Relaxed structures: PdSe2

In PdSe2, every Pd atom was replaced by Mo, Sn or Pt. Each began in the structure of PdSe2, and the atoms and the lattice relaxed within its symmetry.

PdSe2 (P-3m1), relaxed in PBEsol (GPAW):
{"group": "P-3m1", "cell": {"a": 3.754, "c": 4.714}, "sites": [["Pd", "1b", 0, 0, 0.5], ["Se", "2d", "1/3", "2/3", 0.7722]]}

PdSe2 (P-3m1), relaxed in TM (VASP):
{"group": "P-3m1", "cell": {"a": 3.745, "c": 4.874}, "sites": [["Pd", "1b", 0, 0, 0.5], ["Se", "2d", "1/3", "2/3", 0.235]]}

MoSe2 (P-3m1), unstable to distortion according to a learned potential, relaxed in PBEsol (GPAW):
{"group": "P-3m1", "cell": {"a": 3.241, "c": 6.598}, "sites": [["Mo", "1b", 0, 0, 0.5], ["Se", "2d", "1/3", "2/3", 0.2406]]}

SnSe2 (P-3m1), relaxed in PBEsol (GPAW):
{"group": "P-3m1", "cell": {"a": 3.814, "c": 6.134}, "sites": [["Se", "2d", "1/3", "2/3", 0.2415], ["Sn", "1b", 0, 0, 0.5]]}

PtSe2 (P-3m1), relaxed in PBEsol (GPAW):
{"group": "P-3m1", "cell": {"a": 3.762, "c": 4.848}, "sites": [["Pt", "1b", 0, 0, 0.5], ["Se", "2d", "1/3", "2/3", 0.7621]]}

PtSe2 (P-3m1), relaxed in TM (VASP) (doubtful: it relaxed to a cell whose proportions differ from the given one's by over 8%):
{"group": "P-3m1", "cell": {"a": 3.718, "c": 5.319}, "sites": [["Pt", "1b", 0, 0, 0.5], ["Se", "2d", "1/3", "2/3", 0.2554]]}
